Relaxed structures: KTlPb2Cl6

In KTlPb2Cl6, every K atom was replaced by Rb or Cs. Each began in the structure of KTlPb2Cl6, and the atoms and the lattice relaxed within its symmetry.

KTlPb2Cl6 (R3), relaxed in HSE06 (our DFT code):
{"group": "R3", "cell": {"a": 7.78, "c": 19.593}, "sites": [["Cl", "9b", 0.0694, 0.3592, 0.2872], ["Cl", "9b", 0.0815, 0.7245, 0.788], ["K", "3a", 0, 0, 0.9997], ["Pb", "3a", 0, 0, 0.2136], ["Pb", "3a", 0, 0, 0.7128], ["Tl", "3a", 0, 0, 0.4977]]}

KTlPb2Cl6 (R3), relaxed in AM05 (VASP):
{"group": "R3", "cell": {"a": 7.703, "c": 19.57}, "sites": [["Cl", "9b", 0.0212, 0.6084, 0.5457], ["Cl", "9b", 0.0239, 0.4063, 0.0466], ["K", "3a", 0, 0, 0.0005], ["Pb", "3a", 0, 0, 0.2871], ["Pb", "3a", 0, 0, 0.7874], ["Tl", "3a", 0, 0, 0.4989]]}

KTlPb2Cl6 (R3), relaxed in r2SCANh (VASP):
{"group": "R3", "cell": {"a": 7.787, "c": 19.048}, "sites": [["Cl", "9b", 0.0269, 0.6119, 0.5447], ["Cl", "9b", 0.0312, 0.4026, 0.0467], ["K", "3a", 0, 0, 0.0021], ["Pb", "3a", 0, 0, 0.2854], ["Pb", "3a", 0, 0, 0.7838], ["Tl", "3a", 0, 0, 0.5055]]}

RbTlPb2Cl6 (R3), relaxed in r2SCAN (our DFT code):
{"group": "R3", "cell": {"a": 7.887, "c": 19.035}, "sites": [["Cl", "9b", 0.0222, 0.6081, 0.5428], ["Cl", "9b", 0.0286, 0.4217, 0.0457], ["Pb", "3a", 0, 0, 0.2836], ["Pb", "3a", 0, 0, 0.7851], ["Rb", "3a", 0, 0, 0.0122], ["Tl", "3a", 0, 0, 0.5045]]}

RbTlPb2Cl6 (R3), relaxed in AM05 (VASP):
{"group": "R3", "cell": {"a": 7.787, "c": 19.542}, "sites": [["Cl", "9b", 0.0169, 0.6035, 0.5437], ["Cl", "9b", 0.0226, 0.425, 0.0461], ["Pb", "3a", 0, 0, 0.2854], ["Pb", "3a", 0, 0, 0.7883], ["Rb", "3a", 0, 0, 0.0092], ["Tl", "3a", 0, 0, 0.4983]]}

RbTlPb2Cl6 (R3), relaxed in r2SCANh (VASP):
{"group": "R3", "cell": {"a": 7.886, "c": 18.941}, "sites": [["Cl", "9b", 0.0228, 0.6076, 0.5425], ["Cl", "9b", 0.0297, 0.4217, 0.0457], ["Pb", "3a", 0, 0, 0.2836], ["Pb", "3a", 0, 0, 0.7848], ["Rb", "3a", 0, 0, 0.0126], ["Tl", "3a", 0, 0, 0.5054]]}

CsTlPb2Cl6 (R3), relaxed in PBEsol (our DFT code):
{"group": "R3", "cell": {"a": 7.822, "c": 19.233}, "sites": [["Cl", "9b", 0.0142, 0.6042, 0.5415], ["Cl", "9b", 0.0231, 0.4435, 0.0453], ["Cs", "3a", 0, 0, 0.0209], ["Pb", "3a", 0, 0, 0.2827], ["Pb", "3a", 0, 0, 0.788], ["Tl", "3a", 0, 0, 0.4986]]}

CsTlPb2Cl6 (R3), relaxed in r2SCAN (our DFT code):
{"group": "R3", "cell": {"a": 7.951, "c": 19.175}, "sites": [["Cl", "9b", 0.0128, 0.5988, 0.5396], ["Cl", "9b", 0.0233, 0.4455, 0.0444], ["Cs", "3a", 0, 0, 0.0271], ["Pb", "3a", 0, 0, 0.2824], ["Pb", "3a", 0, 0, 0.7869], ["Tl", "3a", 0, 0, 0.5022]]}

CsTlPb2Cl6 (R3), relaxed in AM05 (VASP):
{"group": "R3", "cell": {"a": 7.866, "c": 19.567}, "sites": [["Cl", "9b", 0.0101, 0.5951, 0.5409], ["Cl", "9b", 0.0202, 0.4487, 0.0453], ["Cs", "3a", 0, 0, 0.0224], ["Pb", "3a", 0, 0, 0.2838], ["Pb", "3a", 0, 0, 0.7894], ["Tl", "3a", 0, 0, 0.4966]]}

CsTlPb2Cl6 (R3), relaxed in r2SCANh (VASP):
{"group": "R3", "cell": {"a": 7.947, "c": 19.097}, "sites": [["Cl", "9b", 0.0137, 0.599, 0.5396], ["Cl", "9b", 0.0241, 0.4454, 0.0443], ["Cs", "3a", 0, 0, 0.0271], ["Pb", "3a", 0, 0, 0.2824], ["Pb", "3a", 0, 0, 0.7866], ["Tl", "3a", 0, 0, 0.5032]]}

CsTlPb2Cl6 (R3), relaxed in LDA (SIESTA) (doubtful: it relaxed to a cell whose proportions differ from the given one's by over 8%):
{"group": "R3", "cell": {"a": 7.86, "c": 17.651}, "sites": [["Cl", "9b", 0.0292, 0.6209, 0.5416], ["Cl", "9b", 0.0382, 0.4354, 0.0455], ["Cs", "3a", 0, 0, 0.0271], ["Pb", "3a", 0, 0, 0.2747], ["Pb", "3a", 0, 0, 0.7782], ["Tl", "3a", 0, 0, 0.5096]]}

RbTlPb2Cl6 (R3), held on the lattice of KTlPb2Cl6, relaxed in HSE06 (our DFT code):
{"group": "R3", "cell": {"a": 7.784, "c": 19.584}, "sites": [["Cl", "9b", 0.0792, 0.7275, 0.7896], ["Cl", "9b", 0.0861, 0.3561, 0.2878], ["Pb", "3a", 0, 0, 0.2131], ["Pb", "3a", 0, 0, 0.7146], ["Rb", "3a", 0, 0, 0.9915], ["Tl", "3a", 0, 0, 0.4976]]}

RbTlPb2Cl6 (R3), held on the lattice of KTlPb2Cl6, relaxed in PBEsol (our DFT code):
{"group": "R3", "cell": {"a": 7.665, "c": 19.238}, "sites": [["Cl", "9b", 0.0746, 0.7208, 0.7889], ["Cl", "9b", 0.0856, 0.3585, 0.2871], ["Pb", "3a", 0, 0, 0.2137], ["Pb", "3a", 0, 0, 0.716], ["Rb", "3a", 0, 0, 0.992], ["Tl", "3a", 0, 0, 0.4996]]}

RbTlPb2Cl6 (R3), held on the lattice of KTlPb2Cl6, relaxed in r2SCAN (our DFT code):
{"group": "R3", "cell": {"a": 7.788, "c": 19.127}, "sites": [["Cl", "9b", 0.0211, 0.6094, 0.5432], ["Cl", "9b", 0.0266, 0.4199, 0.0456], ["Pb", "3a", 0, 0, 0.2835], ["Pb", "3a", 0, 0, 0.7848], ["Rb", "3a", 0, 0, 0.0111], ["Tl", "3a", 0, 0, 0.5048]]}

RbTlPb2Cl6 (R3), held on the lattice of KTlPb2Cl6, relaxed in AM05 (VASP):
{"group": "R3", "cell": {"a": 7.703, "c": 19.563}, "sites": [["Cl", "9b", 0.0769, 0.7271, 0.7893], ["Cl", "9b", 0.0894, 0.3545, 0.2874], ["Pb", "3a", 0, 0, 0.212], ["Pb", "3a", 0, 0, 0.7147], ["Rb", "3a", 0, 0, 0.9913], ["Tl", "3a", 0, 0, 0.5011]]}

RbTlPb2Cl6 (R3), held on the lattice of KTlPb2Cl6, relaxed in r2SCANh (VASP):
{"group": "R3", "cell": {"a": 7.789, "c": 19.027}, "sites": [["Cl", "9b", 0.0219, 0.6089, 0.5429], ["Cl", "9b", 0.0279, 0.4201, 0.0456], ["Pb", "3a", 0, 0, 0.2833], ["Pb", "3a", 0, 0, 0.7844], ["Rb", "3a", 0, 0, 0.0116], ["Tl", "3a", 0, 0, 0.5057]]}
